Sr3Ti2RuO9 (P-3m1)

The starting structure is that of SrTiO3 (Pm-3m), with 1/3 of the Ti replaced by Ru in one ordered arrangement.

The geometry is from PBEsol (420 eV cutoff) under symmetry constraints. Values from the machine-learned potential MACE-MPA-0 and r2SCAN follow a separate relaxation.

Computing times, on virtual CPUs of a shared Intel Xeon (Granite Rapids) server
Method | k-points | Work | Runs | Total CPU time
PBEsol | 6×6×4 | 3 cells of 15 atoms, relaxed, with phonons and elastic constants | 186 | 17 h
r2SCAN | 6×6×4 | 3 cells of 15 atoms, relaxed, with phonons and elastic constants | 88 | 20 h
HSEsol | 4×4×3 | 2 cells of 15 atoms, fixed geometry | 2 | 31 min
MACE-MPA-0 | n/a | 3 cells of 15 atoms, relaxed, some with phonons and elastic constants | 100 | 0.7 min
This crystal was computed as one of a series. A total includes any relaxation, mostly from another method's geometry, and further runs for band edges, spin states, other properties or references, whose cells and meshes can differ.

The density of states is a broadened average over interpolated bands, and can be 20% or more from the value at the Fermi level itself. The spins were started parallel, and another order may lie lower.

Property | Method and value
Formation energy (eV/atom) | PBEsol gives −2.814, MACE-MPA-0 gives −2.841
Spin moment per atom (μB) | PBEsol gives 0.13, r2SCAN gives 0.13
Volume per atom (Å³) | PBEsol gives 11.80, MACE-MPA-0 gives 12.40, r2SCAN gives 11.98
Bulk modulus (GPa) | PBEsol gives 190, MACE-MPA-0 gives 166, r2SCAN gives 191
Density of states within 0.4 eV of E_F (states/eV per atom) | PBEsol gives 0.21, r2SCAN gives 0.15
Shear modulus (GPa) | PBEsol gives 107, MACE-MPA-0 gives 81, r2SCAN gives 108

It has no band gap in PBEsol, and the states at the Fermi level are mainly Ru d and O p.

At 0 K, PBEsol finds no imaginary vibration at the zone centre.

{"space_group": "P-3m1 (No. 164)", "abc_angstrom": [5.505, 5.505, 6.746], "angles": [90, 90, 120], "sites": [["O", "6i", 0.3345, 0.1673, 0.1676], ["O", "3f", 0, 0.5, 0.5], ["Ti", "2d", 0.6667, 0.3333, 0.3336], ["Sr", "2d", 0.3333, 0.6667, 0.1681], ["Sr", "1b", 0, 0, 0.5], ["Ru", "1a", 0, 0, 0]]}